Magnetic moments of TbCr9Cd2 (P4/mbm)

The starting structure is that of ErNi9In2 (P4/mbm), with Er replaced by Tb, Ni replaced by Cr, and In replaced by Cd.

VASP relaxed the atoms and the lattice in PBE, with PBE PAW potentials (Cr_pv, Cd, Tb_3), a 520 eV cutoff, Gaussian smearing of 0.1 eV and 3×3×5 k-points along the computed cell's own vectors. The spins are collinear and spin–orbit coupling is left out, so no moment has an orbital part. An atom's moment is the part within a sphere round it, so the atoms' moments needn't add up to the cell's. In a test, such moments on V to Ni lay typically 0.2 to 0.4 μB from measured ordered moments.

Computing times, on virtual CPUs of a shared server
Method | k-points | Work | Runs | Total CPU time
PBE (VASP) | 3×3×5 | 1 cell of 24 atoms, relaxed | 4 | 4.3 h
A total includes any relaxation, mostly from another method's geometry, and further runs for band edges, spin states, other properties or references, whose cells and meshes can differ.

The 4f electrons of Tb are frozen in the core, as in Tb³⁺, so no computed moment includes theirs. By Hund's rules the free ion has 9 μB, from spin and orbit together, and a crystal's field can lower that. The PBE formation energy is against the pure elements, each relaxed by the same method, and has no fitted corrections. In a test on known compounds, such values lay typically 0.05 eV per atom from measured enthalpies, and over 0.18 in one case of ten.

Property | Method and value
Net spin moment of the 24-atom cell, without the 4f electrons of Tb | PBE gives 3.38 μB
Formation energy | PBE gives 0.438 eV/atom
Volume | PBE gives 15.00 Å³ per atom

In PBE the state given has antiparallel spins that don't cancel, and no gap or one of under 0.1 eV. Its spins started with sizes of 3 μB on Cr. The crystal was relaxed from a start with parallel spins. No other order was tried, so the true one is left open. The relaxation kept the symmetry of the atoms and their starting spins. Any distortions of under 0.02 Å were then averaged out.

As the formation energy is positive, the crystal is unstable against its elements in this method.

The crystal is tetragonal (P4/mbm). Its 24-atom cell in fractional coordinates:
a, b, c = 8.362, 8.362, 5.149 Å; α, β, γ = 90°, 90°, 90°
Cr 0 0.5 0.5
Cr 0.5 0 0.5
Cr 0.5648 0.7162 0.5
Cr 0.4352 0.2838 0.5
Cr 0.9352 0.2162 0.5
Cr 0.0648 0.7838 0.5
Cr 0.7162 0.4352 0.5
Cr 0.2838 0.5648 0.5
Cr 0.2162 0.0648 0.5
Cr 0.7838 0.9352 0.5
Cr 0.3175 0.8175 0.7432
Cr 0.6825 0.1825 0.7432
Cr 0.1825 0.3175 0.7432
Cr 0.8175 0.6825 0.7432
Cr 0.6825 0.1825 0.2568
Cr 0.3175 0.8175 0.2568
Cr 0.8175 0.6825 0.2568
Cr 0.1825 0.3175 0.2568
Cd 0.1183 0.6183 0
Cd 0.8817 0.3817 0
Cd 0.3817 0.1183 0
Cd 0.6183 0.8817 0
Tb 0.5 0.5 0
Tb 0 0 0

Spin moments in μB, without the 4f electrons of Tb, in the same order of atoms:
PBE: 0.05 0.05 −0.80 −0.80 −0.80 −0.80 −0.80 −0.80 −0.80 −0.80 1.16 1.16 1.16 1.16 1.16 1.16 1.16 1.16 0.01 0.01 0.01 0.01 −0.01 −0.01